Relaxed structures: GeSbTe3

In GeSbTe3, a fraction x of the Ge atoms was replaced by Si. Every composition used one cell of 15 atoms with 3 of these sites, and the atoms and the lattice relaxed.

GeSbTe3 (Cm), relaxed in rev-vdW-DF2 (VASP):
{"group": "Cm", "cell": {"a": 7.16, "b": 4.138, "c": 10.419, "beta": 103.35}, "sites": [["Ge", "2a", 0.0008, 0, 0.0027], ["Sb", "2a", 0.2993, 0.5, 0.3969], ["Te", "2a", 0.1165, 0.5, 0.8519], ["Te", "2a", 0.194, 0, 0.5793], ["Te", "2a", 0.4003, 0, 0.2019]]}

SiSbTe3 (Cm), relaxed in rev-vdW-DF2 (VASP):
{"group": "Cm", "cell": {"a": 7.048, "b": 4.068, "c": 10.395, "beta": 103.13}, "sites": [["Sb", "2a", 0.2981, 0.5, 0.3937], ["Si", "2a", 0.0034, 0, 0.0109], ["Te", "2a", 0.1211, 0.5, 0.8647], ["Te", "2a", 0.1929, 0, 0.577], ["Te", "2a", 0.3954, 0, 0.1864]]}
